Relaxed structures: AgBC4N4

In AgBC4N4, one Ag atom in 4 was replaced by Cu, Pt or Au. All runs used one cell of 40 atoms, in which the atoms and the lattice relaxed.

AgBC4N4 (P-43m), relaxed in HSEsol:
{"group": "P-43m", "cell": {"a": 5.716}, "sites": [["Ag", "1a", 0, 0, 0], ["B", "1b", 0.5, 0.5, 0.5], ["C", "4e", 0.3406, 0.3406, 0.6594], ["N", "4e", 0.2249, 0.2249, 0.7751]]}

Cu substituting for Ag in AgBC4N4 (P-43m), 1 in 4, relaxed in PBEsol:
{"group": "I-43m", "cell": {"a": 11.209}, "sites": [["Ag", "6b", 0, 0, 0.5], ["B", "8c", 0.2398, 0.2398, 0.7602], ["C", "8c", 0.1584, 0.1584, 0.8416], ["C", "24g", 0.1607, 0.3224, 0.6776], ["Cu", "2a", 0, 0, 0], ["N", "8c", 0.0987, 0.0987, 0.9013], ["N", "24g", 0.106, 0.3844, 0.6156]]}

Cu substituting for Ag in AgBC4N4 (P-43m), 1 in 4, relaxed in r2SCAN:
{"group": "I-43m", "cell": {"a": 11.297}, "sites": [["Ag", "6b", 0, 0, 0.5], ["B", "8c", 0.2387, 0.2387, 0.7613], ["C", "8c", 0.1578, 0.1578, 0.8422], ["C", "24g", 0.1599, 0.3207, 0.6793], ["Cu", "2a", 0, 0, 0], ["N", "8c", 0.0989, 0.0989, 0.9011], ["N", "24g", 0.1059, 0.3817, 0.6183]]}

Cu substituting for Ag in AgBC4N4 (P-43m), 1 in 4, relaxed in HSEsol:
{"group": "I-43m", "cell": {"a": 11.258}, "sites": [["Ag", "6b", 0, 0, 0.5], ["B", "8c", 0.2397, 0.2397, 0.7603], ["C", "8c", 0.1588, 0.1588, 0.8412], ["C", "24g", 0.1608, 0.3217, 0.6783], ["Cu", "2a", 0, 0, 0], ["N", "8c", 0.1, 0.1, 0.9], ["N", "24g", 0.1066, 0.3825, 0.6175]]}

Pt substituting for Ag in AgBC4N4 (P-43m), 1 in 4, spin-polarized, relaxed in PBEsol:
{"group": "C2", "cell": {"a": 15.615, "b": 11.675, "c": 10.369, "beta": 131.61}, "sites": [["Ag", "2a", 0, 0.5007, 0], ["Ag", "2b", 0, 0.0007, 0.5], ["Ag", "2b", 0, 0.5008, 0.5], ["B", "4c", 0.2438, 0.7569, 0.4825], ["B", "4c", 0.2439, 0.2446, 0.0051], ["C", "4c", 0.1626, 0.68, 0.4876], ["C", "4c", 0.1626, 0.3216, 0.8376], ["C", "4c", 0.1704, 0.1712, 0.0294], ["C", "4c", 0.1705, 0.8304, 0.3114], ["C", "4c", 0.173, 0.8277, 0.8365], ["C", "4c", 0.1731, 0.1738, 0.5097], ["C", "4c", 0.1792, 0.3382, 0.3542], ["C", "4c", 0.1792, 0.6634, 0.0043], ["N", "4c", 0.1053, 0.6192, 0.4906], ["N", "4c", 0.1053, 0.3824, 0.72], ["N", "4c", 0.1111, 0.8896, 0.7223], ["N", "4c", 0.1112, 0.1119, 0.5], ["N", "4c", 0.1145, 0.8863, 0.1875], ["N", "4c", 0.1145, 0.1154, 0.0416], ["N", "4c", 0.1184, 0.3954, 0.2331], ["N", "4c", 0.1184, 0.6061, 0.0037], ["Pt", "2a", 0, 0.0008, 0]]}

Pt substituting for Ag in AgBC4N4 (P-43m), 1 in 4, spin-polarized, relaxed in r2SCAN:
{"group": "C2", "cell": {"a": 15.341, "b": 11.976, "c": 9.592, "beta": 128.69}, "sites": [["Ag", "2a", 0, 0.5001, 0], ["Ag", "2b", 0, 0.0004, 0.5], ["Ag", "2b", 0, 0.5002, 0.5], ["B", "4c", 0.2378, 0.7625, 0.4626], ["B", "4c", 0.2379, 0.2381, 0.0131], ["C", "4c", 0.1548, 0.6897, 0.4713], ["C", "4c", 0.1549, 0.3109, 0.8385], ["C", "4c", 0.1708, 0.8295, 0.2807], ["C", "4c", 0.1708, 0.1711, 0.061], ["C", "4c", 0.1771, 0.8231, 0.8334], ["C", "4c", 0.1772, 0.1774, 0.5209], ["C", "4c", 0.1893, 0.6551, 0.0058], ["C", "4c", 0.1894, 0.3454, 0.3729], ["N", "4c", 0.0983, 0.6296, 0.4765], ["N", "4c", 0.0984, 0.3709, 0.7202], ["N", "4c", 0.1138, 0.8865, 0.7268], ["N", "4c", 0.1139, 0.1141, 0.501], ["N", "4c", 0.12, 0.8803, 0.1489], ["N", "4c", 0.12, 0.1203, 0.091], ["N", "4c", 0.1293, 0.5987, 0.0076], ["N", "4c", 0.1293, 0.4019, 0.2511], ["Pt", "2a", 0, 0.0003, 0]]}

Pt substituting for Ag in AgBC4N4 (P-43m), 1 in 4, spin-polarized, relaxed in HSEsol:
{"group": "C2", "cell": {"a": 15.648, "b": 11.746, "c": 10.338, "beta": 131.35}, "sites": [["Ag", "2a", 0, 0.5006, 0], ["Ag", "2b", 0, 0.0008, 0.5], ["Ag", "2b", 0, 0.5007, 0.5], ["B", "4c", 0.2433, 0.7575, 0.4808], ["B", "4c", 0.2434, 0.2441, 0.0059], ["C", "4c", 0.1623, 0.6816, 0.4862], ["C", "4c", 0.1624, 0.32, 0.8384], ["C", "4c", 0.1708, 0.8299, 0.3096], ["C", "4c", 0.171, 0.1717, 0.0324], ["C", "4c", 0.1739, 0.8268, 0.8368], ["C", "4c", 0.1741, 0.1748, 0.5114], ["C", "4c", 0.1808, 0.3384, 0.3569], ["C", "4c", 0.1808, 0.663, 0.0048], ["N", "4c", 0.1057, 0.6222, 0.4896], ["N", "4c", 0.1058, 0.3793, 0.7219], ["N", "4c", 0.1127, 0.8879, 0.7246], ["N", "4c", 0.1131, 0.1137, 0.5017], ["N", "4c", 0.1169, 0.8839, 0.1864], ["N", "4c", 0.117, 0.1179, 0.0478], ["N", "4c", 0.1214, 0.395, 0.2376], ["N", "4c", 0.1215, 0.6065, 0.0056], ["Pt", "2a", 0, 0.0009, 0]]}

Au substituting for Ag in AgBC4N4 (P-43m), 1 in 4, relaxed in PBEsol:
40
Lattice="-5.7173 -5.5622 5.7087 -5.8279 5.5609 -5.8207 5.7159 -5.5602 -5.7081" pbc="T T T"
C 1.752 -1.908 -7.846
C -2.144 1.821 -7.66
N 1.101 -1.245 -7.155
N -1.451 1.198 -6.972
Ag -0.063 -5.529 -5.767
N -4.569 1.066 -4.575
N 4.431 -6.674 -4.459
N -4.478 -4.133 -4.467
N 1.139 -4.345 -4.373
N -1.216 -1.241 -4.379
C -3.924 1.779 -3.932
C 1.833 -3.729 -3.68
C -3.74 -3.637 -3.727
C -1.867 -1.904 -3.688
B -3.045 2.745 -3.052
B -2.786 -2.81 -2.774
B 2.776 -2.839 -2.772
C -7.672 1.832 -2.148
C -2.088 1.92 -2.099
C 1.987 -7.548 -2.003
C -9.637 -1.856 -2.004
C -1.907 -3.775 -1.891
C -3.699 -1.897 -1.86
N -6.98 1.215 -1.454
N -1.35 -9.697 -1.358
N -10.264 -1.117 -1.366
N 1.292 -6.932 -1.311
N -1.262 -4.487 -1.246
N -4.389 -1.229 -1.213
Ag -5.775 -5.55 -0.061
Au 0 -10.008 -0.003
Ag -0.004 -5.784 -0.002
N -4.384 -4.361 1.14
N -7.164 -1.234 1.093
N -1.304 -6.935 1.301
C -7.852 -1.903 1.741
C -3.691 -3.737 1.828
C -1.914 -1.853 1.885
C -1.997 -7.552 1.993
B -2.784 -2.837 2.762
